Crystal record: Sc3SnO (P4/mbm)

The starting structure is a calculated one from the Alexandria database (agm005769602).

How was it computed?
The geometry is from r2SCAN (our DFT code, 500 eV cutoff) under symmetry constraints. Single-point runs followed with the hybrid HSE06 (our DFT code). Values from PBEsol (our DFT code) follow a separate relaxation.

Computing times, on virtual CPUs of a shared AMD EPYC server
Method | k-points | One run
r2SCAN (our DFT code) | 5×5×7 | 35 s on 1 CPU
r2SCAN (VASP) | 5×5×7 | not given
PBEsol (our DFT code) | 5×5×7 | 22 s on 1 CPU
MGGAC (VASP) | 5×5×7 | not given
r2SCAN+rVV10 (our DFT code) | 5×5×7 | 22 s on 1 CPU
HSE06 (our DFT code) | 5×5×7 | 45 s on 4 CPUs
One run is the wall time to compute the 10-atom cell from scratch, at fixed geometry with those k-points, plus any analysis of its bands, orbitals and charges, which differs between methods.

HSE06 tends to make a metal's bands too wide and its moments too large, so a GGA is often nearer to measurement. The density of states is a broadened average over interpolated bands, and can be 20% or more from the value at the Fermi level itself.

Where are the atoms?
The crystal is tetragonal (P4/mbm). Its primitive cell in JSON:
{"lattice_angstrom": [[6.1462, 0.0, 0.0], [0.0, 6.1462, 0.0], [0.0, 0.0, 4.6728]], "species": ["O", "O", "Sc", "Sc", "Sc", "Sc", "Sc", "Sc", "Sn", "Sn"], "fractional": [[0.0, 0.0, 0.5], [0.5, 0.5, 0.5], [0.0, 0.0, 0.0], [0.5, 0.5, 0.0], [0.2046, 0.7046, 0.5], [0.7954, 0.2954, 0.5], [0.2954, 0.2046, 0.5], [0.7046, 0.7954, 0.5], [0.0, 0.5, 0.0], [0.5, 0.0, 0.0]]}

What is known of its stability?
At 0 K, PBEsol finds no imaginary vibration at the zone centre. The machine-learned potential SevenNet-l3i5 relaxes the crystal into a higher symmetry, or very nearly so.

What does the calculation predict?
Property | r2SCAN | HSE06 | PBEsol
Formation energy (eV/atom) | −1.653 | n/a | −1.629
Volume per atom (Å³) | 17.65 | n/a | 17.02
Bulk modulus (GPa) | n/a | n/a | 105
Density of states at E_F (states/eV per atom) | 0.69 | 0.42 | 0.87
Shear modulus (GPa) | n/a | n/a | 41

It has no band gap in r2SCAN, and the states at the Fermi level are mainly Sc d. It has none in HSE06 either.